Relaxed structures: TaSn2

Films of TaSn2 with (010) faces were cut to different thicknesses. Each has the bulk's composition, and bare surfaces. The in-plane lattice was held at the bulk's, and all atoms relaxed.

The (010) surface of TaSn2 (Fddd), 4.9 Å film, relaxed in r2SCAN:
12
Lattice="10.0343 -0.0076 0 -1.5969 5.4387 0 0 0 17.0314" pbc="T T F"
Sn -0.798 2.719 6.772
Sn 2.381 2.28 7.148
Sn 6.057 3.152 7.148
Ta 7.447 0.573 7.374
Ta 0.99 4.859 7.374
Sn 0 0 8.319
Sn 5.017 -0.004 8.713
Ta 2.43 0.576 9.657
Ta 6.007 4.855 9.657
Sn 7.398 2.276 9.884
Sn 1.04 3.155 9.884
Sn 4.219 2.716 10.259

The (010) surface of TaSn2 (Fddd), 4.9 Å film, relaxed in PBEsol:
12
Lattice="9.9642 0.0001 0 -1.5817 5.3868 0 0 0 17.0314" pbc="T T F"
Sn -0.791 2.693 6.881
Sn 2.488 2.315 7.204
Sn 5.895 3.072 7.204
Ta 7.403 0.551 7.369
Ta 0.98 4.836 7.369
Sn 0 0 8.369
Sn 4.982 0 8.662
Ta 2.421 0.551 9.663
Ta 5.962 4.836 9.663
Sn 7.47 2.315 9.827
Sn 0.913 3.072 9.827
Sn 4.191 2.693 10.151

The (010) surface of TaSn2 (Fddd), 7.3 Å film, relaxed in r2SCAN:
18
Lattice="10.0343 -0.0076 0 -1.5969 5.4387 0 0 0 19.4743" pbc="T T F"
Sn -0.798 2.719 6.647
Sn 2.407 2.144 7.069
Sn 6.03 3.288 7.069
Ta 7.39 0.688 7.379
Ta 1.048 4.743 7.379
Sn 0 0 7.951
Sn 5.017 -0.004 8.822
Ta 2.373 0.697 9.737
Sn 7.526 2.21 9.737
Sn 0.911 3.221 9.737
Ta 6.065 4.735 9.737
Sn 4.219 2.716 10.652
Sn 0 0 11.523
Ta 1.849 2.015 12.095
Ta 6.589 3.416 12.095
Sn 6.85 0.494 12.405
Sn 1.587 4.937 12.405
Sn -0.798 2.719 12.828

The (010) surface of TaSn2 (Fddd), 7.3 Å film, relaxed in PBEsol:
18
Lattice="9.9642 0.0001 0 -1.5817 5.3868 0 0 0 19.4743" pbc="T T F"
Sn -0.791 2.693 6.702
Sn 2.468 2.176 7.127
Sn 5.915 3.211 7.127
Ta 7.322 0.664 7.394
Ta 1.061 4.723 7.394
Sn 0 0 7.98
Sn 4.982 0 8.864
Ta 2.34 0.687 9.737
Sn 7.62 2.237 9.737
Sn 0.763 3.15 9.737
Ta 6.043 4.7 9.737
Sn 4.191 2.693 10.611
Sn 0 0 11.495
Ta 1.864 1.987 12.08
Ta 6.519 3.4 12.08
Sn 6.712 0.496 12.347
Sn 1.671 4.891 12.347
Sn -0.791 2.693 12.772

The (010) surface of TaSn2 (Fddd), 9.8 Å film, relaxed in r2SCAN:
24
Lattice="10.0343 -0.0076 0 -1.5969 5.4387 0 0 0 21.9172" pbc="T T F"
Sn -0.798 2.719 6.677
Sn 2.381 2.189 7.146
Sn 6.057 3.242 7.146
Ta 7.39 0.65 7.378
Ta 1.047 4.781 7.378
Sn 0 0 8.028
Sn 5.017 -0.004 8.762
Ta 2.387 0.633 9.724
Sn 7.71 2.293 9.727
Sn 0.728 3.138 9.727
Ta 6.05 4.798 9.724
Sn 4.219 2.716 10.455
Sn 0 0 11.463
Sn 6.543 0.415 12.19
Ta 1.832 2.083 12.193
Ta 6.606 3.348 12.193
Sn 1.894 5.016 12.19
Sn -0.798 2.719 13.156
Sn 4.219 2.716 13.889
Ta 6.863 2.058 14.54
Ta 1.575 3.373 14.54
Sn 1.838 0.526 14.771
Sn 6.599 4.905 14.771
Sn 5.017 -0.004 15.24

The (010) surface of TaSn2 (Fddd), 9.8 Å film, relaxed in PBEsol:
24
Lattice="9.9642 0.0001 0 -1.5817 5.3868 0 0 0 21.9172" pbc="T T F"
Sn -0.791 2.693 6.744
Sn 2.438 2.225 7.196
Sn 5.944 3.162 7.196
Ta 7.329 0.624 7.39
Ta 1.054 4.763 7.39
Sn 0 0 8.068
Sn 4.982 0 8.827
Ta 2.358 0.634 9.731
Sn 7.676 2.28 9.733
Sn 0.707 3.107 9.733
Ta 6.024 4.753 9.731
Sn 4.191 2.693 10.472
Sn 0 0 11.445
Sn 6.48 0.414 12.184
Ta 1.833 2.06 12.186
Ta 6.55 3.327 12.186
Sn 1.903 4.973 12.184
Sn -0.791 2.693 13.09
Sn 4.191 2.693 13.849
Ta 6.827 2.07 14.527
Ta 1.556 3.317 14.527
Sn 1.753 0.468 14.721
Sn 6.629 4.919 14.721
Sn 4.982 0 15.173
